Orthorhombic YCo6Ga6 from first principles

The starting structure is Materials Project mp-1207723.

Method
VASP relaxed the atoms and the lattice in PBE, with PBE PAW potentials (Co, Ga_d, Y_sv), a 520 eV cutoff, Gaussian smearing of 0.1 eV and 6×6×6 k-points along the computed cell's own vectors. The spins are collinear and spin–orbit coupling is left out, so no moment has an orbital part. An atom's moment is the part within a sphere round it, so the atoms' moments needn't add up to the cell's. In a test, such moments on V to Ni lay typically 0.2 to 0.4 μB from measured ordered moments. In a test, a search of spin orders like the one below ended with antiparallel spins for three in four known antiferromagnets, and with parallel ones for seven in eight ferromagnets.

Computing times, on virtual CPUs of a shared server
Method | k-points | Work | Runs | Total CPU time
PBE (VASP) | 6×6×6 | 1 cell of 13 atoms, relaxed | 6 | 8.4 h
A total includes any relaxation, mostly from another method's geometry, and further runs for band edges, spin states, other properties or references, whose cells and meshes can differ.

The PBE formation energy is against the pure elements, each relaxed by the same method, and has no fitted corrections. In a test on known compounds, such values lay typically 0.05 eV per atom from measured enthalpies, and over 0.18 in one case of ten. It doesn't show whether the crystal is stable against other compounds.

Results
Net spin moment of the 13-atom cell: PBE gives 3.03 μB
Formation energy: PBE gives −0.326 eV/atom
Volume: PBE gives 13.71 Å³ per atom

In PBE the state given has parallel spins, and no gap or one of under 0.1 eV. Its spins started with sizes of 2.5 μB on Co. The crystal was first relaxed from a start with parallel spins, and two other patterns of signs were then tried at that geometry. The first state is the one given. The nearest other had antiparallel spins that cancel, and lay within 1 meV per atom of Co of it, above or below. So small a difference leaves the true order open. The relaxation kept the symmetry of the atoms and their starting spins. Any distortions of under 0.02 Å were then averaged out.

Structure
The crystal is orthorhombic (Immm). Its 13-atom cell in JSON:
{"lattice_angstrom": [[-2.5255, 4.0929, 4.3108], [2.5255, -4.0929, 4.3108], [2.5255, 4.0929, -4.3108]], "species": ["Co", "Co", "Co", "Co", "Co", "Co", "Ga", "Ga", "Ga", "Ga", "Ga", "Ga", "Y"], "fractional": [[0.5, 0.5, 0.5], [0.0, 0.0, 0.5], [0.0, 0.5, 0.0], [0.5, 0.0, 0.0], [0.7598, 0.5, 0.2598], [0.2402, 0.5, 0.7402], [0.1849, 0.6849, 0.5], [0.8151, 0.3151, 0.5], [0.3413, 0.0, 0.3413], [0.6587, 0.0, 0.6587], [0.3443, 0.3443, 0.0], [0.6557, 0.6557, 0.0], [0.0, 0.0, 0.0]]}

Spin moments in μB, in the same order of atoms:
PBE: 0.46 0.46 0.46 0.46 0.73 0.73 −0.02 −0.02 −0.03 −0.03 −0.02 −0.02 −0.06